Relaxed structures: YAl4N5

Biaxial strain was applied to YAl4N5 in the (10-10) plane. Positive strain is tensile. Indices refer to the conventional cell of the ordered crystal (R-3m). The atoms and the rest of the lattice relaxed, so that the only stress is the imposed one.

YAl4N5 (R-3m), -1% biaxial strain in the (10-10) plane, relaxed in PBE (VASP):
{"group": "C2/m", "cell": {"a": 5.247, "b": 2.982, "c": 12.313, "beta": 98.57}, "sites": [["Al", "4i", 0.0916, 0.5, 0.785], ["Al", "4i", 0.1972, 0, 0.5949], ["N", "2d", 0, 0.5, 0.5], ["N", "4i", 0.1055, 0, 0.3105], ["N", "4i", 0.2115, 0.5, 0.1239], ["Y", "2a", 0, 0, 0]]}

YAl4N5 (R-3m), +1% biaxial strain in the (10-10) plane, relaxed in PBE (VASP):
{"group": "C2/m", "cell": {"a": 5.188, "b": 3.042, "c": 12.528, "beta": 97.48}, "sites": [["Al", "4i", 0.0985, 0.5, 0.7853], ["Al", "4i", 0.1994, 0, 0.595], ["N", "2d", 0, 0.5, 0.5], ["N", "4i", 0.1014, 0, 0.3103], ["N", "4i", 0.2042, 0.5, 0.1235], ["Y", "2a", 0, 0, 0]]}

YAl4N5 (R-3m), +2% biaxial strain in the (10-10) plane, relaxed in PBE (VASP):
{"group": "C2/m", "cell": {"a": 5.161, "b": 3.072, "c": 12.634, "beta": 96.87}, "sites": [["Al", "4i", 0.102, 0.5, 0.7855], ["Al", "4i", 0.2005, 0, 0.595], ["N", "2d", 0, 0.5, 0.5], ["N", "4i", 0.0994, 0, 0.3101], ["N", "4i", 0.2005, 0.5, 0.1232], ["Y", "2a", 0, 0, 0]]}

YAl4N5 (R-3m), +2% biaxial strain in the (10-10) plane, other dimensions held, relaxed in PBE (VASP):
{"group": "C2/m", "cell": {"a": 5.217, "b": 3.072, "c": 12.664, "beta": 97.89}, "sites": [["Al", "4i", 0.0995, 0.5, 0.7857], ["Al", "4i", 0.1998, 0, 0.5951], ["N", "2d", 0, 0.5, 0.5], ["N", "4i", 0.1005, 0, 0.31], ["N", "4i", 0.2034, 0.5, 0.123], ["Y", "2a", 0, 0, 0]]}
